Crystal record: Hf3VO8 (Amm2)

Hf3VO8 was built from Hf3TiO8 (Amm2; itself made from HfO2 by substitution) by replacing Ti by V.

How was it computed?
The geometry is from PBE (VASP, 520 eV cutoff) under symmetry constraints. Values from the machine-learned potential PET-OMat-S follow a separate relaxation.

Computing times, on virtual CPUs of a shared server
Method | k-points | One run
PBE (VASP) | 8×5×5 | 5.4 min on 2 CPUs
PET-OMat-S | n/a | under 1 s on 1 CPU
One run is the wall time to compute the 12-atom cell from scratch, at fixed geometry with those k-points, plus any analysis of its bands, orbitals and charges, which differs between methods.

A machine-learned potential finds that this structure, once disturbed, distorts and gains at least 34 meV per atom. PBE often misses the gap of magnetic compounds like this one. The spins were started parallel, and another order may lie lower.

Where are the atoms?
Orthorhombic, Amm2 (No. 38), with a = 3.517 Å, b = 7.105 Å, c = 10.444 Å
O 4d (0, 0.252, 0.1540), 2b (1/2, 0, 0.5818), 2b (1/2, 0, 0.8472), 4d (0, 0.239, 0.4090), 2b (1/2, 0, 0.0988), 2b (1/2, 0, 0.3458)
V 2a (0, 0, 0.4974)
Hf 4e (1/2, 0.246, 0.2511), 2a (0, 0, 0.0009)

What does the calculation predict?
Formation energy (eV/atom): PBE gives −3.126
Spin moment per atom (μB): PBE gives 0.08
Volume per atom (Å³): PBE gives 10.87, PET-OMat-S gives 10.91

It has no band gap in PBE, and the states at the Fermi level are mainly V d.

What is known of its stability?
At 0 K, PET-OMat-S finds it unstable, with imaginary vibration at the zone centre (down to 79i cm⁻¹).